Relaxed structures: Pb3SnS4

One point defect at a time was put into Pb3SnS4: Sn-on-S antisite (next to 3 Pb and 2 Sn); Sn-on-S antisite (next to 5 Pb); S-on-Pb antisite (site 1 of 2). The perfect cell has 24 atoms. Its lattice was held, and the atoms relaxed.

Pb3SnS4 (Amm2), relaxed in r2SCAN+rVV10 (VASP):
{"group": "Amm2", "cell": {"a": 8.416, "b": 4.116, "c": 11.709}, "sites": [["Pb", "2a", 0, 0, 0.1303], ["Pb", "4c", 0.2534, 0, 0.8758], ["S", "2a", 0, 0, 0.3585], ["S", "2b", 0.5, 0, 0.3441], ["S", "4c", 0.2571, 0, 0.6439], ["Sn", "2b", 0.5, 0, 0.1275]]}

Pb3SnS4 (Amm2), relaxed in rev-vdW-DF2 (VASP):
{"group": "Amm2", "cell": {"a": 8.473, "b": 4.123, "c": 11.683}, "sites": [["Pb", "2a", 0, 0, 0.1302], ["Pb", "4c", 0.253, 0, 0.8757], ["S", "2a", 0, 0, 0.3613], ["S", "2b", 0.5, 0, 0.3472], ["S", "4c", 0.2564, 0, 0.6414], ["Sn", "2b", 0.5, 0, 0.1272]]}

A neutral Sn-on-S antisite (next to 3 Pb and 2 Sn) in Pb3SnS4 (Amm2), 24-atom cell, spin-polarized, relaxed in r2SCAN+rVV10 (VASP):
24
Lattice="-8.4159 0 0 0 6.1744 -5.8543 0 -6.1744 -5.8543" pbc="T T T"
Pb -2.194 0 -10.294
Pb -6.333 0 -10.147
S -2.124 -4.122 -7.561
S -2.078 0 -7.558
S -2.124 4.122 -7.561
S -6.15 -4.136 -7.479
Sn -4.195 -2.265 -7.469
Pb -0.128 -2.058 -7.477
Pb -0.128 2.058 -7.477
Sn -4.195 2.265 -7.469
S -6.15 4.136 -7.479
Sn -6.128 0 -7.078
Pb -2.161 -1.996 -4.46
Pb -2.161 1.996 -4.46
Pb -6.344 -2.017 -4.434
Pb -6.344 2.017 -4.434
S 0.001 -4.096 -4.287
S 0.001 4.096 -4.287
S -4.141 -4.054 -4.133
S -4.141 4.054 -4.133
S -8.368 0 -4.047
S -4.198 0 -3.967
Sn -4.351 0 -1.417
Pb -0.022 0 -1.393

A neutral Sn-on-S antisite (next to 3 Pb and 2 Sn) in Pb3SnS4 (Amm2), 24-atom cell, spin-polarized, relaxed in rev-vdW-DF2 (VASP) (doubtful):
24
Lattice="-8.4734 0 0 0 6.1852 -5.8415 0 -6.1852 -5.8415" pbc="T T T"
Pb -2.19 0 -10.267
Pb -6.376 0 -10.119
S -2.134 -4.133 -7.507
Sn -4.22 -2.247 -7.465
Pb -0.111 -2.072 -7.458
S -2.112 0 -7.507
Pb -0.111 2.072 -7.458
Sn -4.22 2.247 -7.465
S -2.134 4.133 -7.507
S -6.21 -4.138 -7.419
S -6.21 4.138 -7.419
Sn -6.177 0 -6.991
Pb -2.169 -1.993 -4.45
Pb -2.169 1.993 -4.45
Pb -6.383 -2.057 -4.411
Pb -6.383 2.057 -4.411
S -0.008 -4.11 -4.31
S -0.008 4.11 -4.31
S -4.187 -4.072 -4.177
S -4.187 4.072 -4.177
S -8.443 0 -4.1
S -4.235 0 -3.992
Pb -8.472 0 -1.413
Sn -4.356 0 -1.41

A neutral Sn-on-S antisite (next to 5 Pb) in Pb3SnS4 (Amm2), 24-atom cell, spin-polarized, relaxed in r2SCAN+rVV10 (VASP):
{"group": "Amm2", "cell": {"a": 8.416, "b": 12.349, "c": 11.709}, "sites": [["Pb", "2a", 0, 0, 0.1398], ["Pb", "4c", 0.2409, 0, 0.885], ["Pb", "4d", 0, 0.1684, 0.6269], ["Pb", "8f", 0.2651, 0.1752, 0.3676], ["S", "2b", 0.5, 0, 0.3406], ["S", "4c", 0.258, 0, 0.652], ["S", "4d", 0, 0.1672, 0.8604], ["S", "4e", 0.5, 0.1614, 0.8418], ["S", "8f", 0.2606, 0.1693, 0.1364], ["Sn", "2a", 0, 0, 0.4003], ["Sn", "2b", 0.5, 0, 0.1235], ["Sn", "4e", 0.5, 0.1581, 0.6238]]}

A neutral Sn-on-S antisite (next to 5 Pb) in Pb3SnS4 (Amm2), 24-atom cell, spin-polarized, relaxed in rev-vdW-DF2 (VASP):
{"group": "Amm2", "cell": {"a": 8.473, "b": 12.37, "c": 11.683}, "sites": [["Pb", "2a", 0, 0, 0.1421], ["Pb", "4c", 0.2417, 0, 0.8842], ["Pb", "4d", 0, 0.1713, 0.628], ["Pb", "8f", 0.2639, 0.1748, 0.367], ["S", "2b", 0.5, 0, 0.3441], ["S", "4c", 0.2568, 0, 0.6485], ["S", "4d", 0, 0.1671, 0.8641], ["S", "4e", 0.5, 0.1609, 0.8437], ["S", "8f", 0.2597, 0.1684, 0.1331], ["Sn", "2a", 0, 0, 0.4081], ["Sn", "2b", 0.5, 0, 0.1235], ["Sn", "4e", 0.5, 0.1578, 0.6226]]}

A neutral S-on-Pb antisite (site 1 of 2) in Pb3SnS4 (Amm2), 24-atom cell, spin-polarized, relaxed in r2SCAN+rVV10 (VASP):
24
Lattice="-8.4159 0 0 0 6.1744 -5.8543 0 -6.1744 -5.8543" pbc="T T T"
Pb -2.184 0 -10.361
S -6.334 0 -9.686
S -6.225 0 -7.73
S -2.151 0 -7.593
S -6.241 -4.117 -7.538
S -2.146 -4.071 -7.493
S -6.241 4.117 -7.538
S -2.146 4.071 -7.493
Sn -4.062 -2.152 -7.417
Pb -0.108 -2.109 -7.444
Pb -0.108 2.109 -7.444
Sn -4.062 2.152 -7.417
Pb -6.296 -2.142 -4.443
Pb -2.126 -2.015 -4.391
Pb -2.126 2.015 -4.391
Pb -6.296 2.142 -4.443
S -0.091 -4.037 -4.237
S -0.091 4.037 -4.237
S -4.124 -4.041 -4.074
S -8.35 0 -4.129
S -4.124 4.041 -4.074
S -4.268 0 -4
Pb -8.265 0 -1.455
Sn -4.413 0 -1.474

A neutral S-on-Pb antisite (site 1 of 2) in Pb3SnS4 (Amm2), 24-atom cell, spin-polarized, relaxed in rev-vdW-DF2 (VASP):
24
Lattice="-8.4734 0 0 0 6.1852 -5.8415 0 -6.1852 -5.8415" pbc="T T T"
Pb -2.172 0 -10.321
S -6.361 0 -9.694
S -6.289 0 -7.708
S -6.294 -4.111 -7.494
S -2.166 0 -7.536
S -6.294 4.111 -7.494
S -2.165 -4.098 -7.45
Sn -4.108 -2.143 -7.395
Pb -0.099 -2.112 -7.416
Sn -4.108 2.143 -7.395
Pb -0.099 2.112 -7.416
S -2.165 4.098 -7.45
Pb -6.338 -2.149 -4.425
Pb -2.137 -2.025 -4.376
Pb -2.137 2.025 -4.376
Pb -6.338 2.149 -4.425
S -0.084 -4.061 -4.251
S -0.084 4.061 -4.251
S -8.407 0 -4.164
S -4.16 -4.063 -4.099
S -4.16 4.063 -4.099
S -4.304 0 -4.037
Pb -8.324 0 -1.455
Sn -4.413 0 -1.47
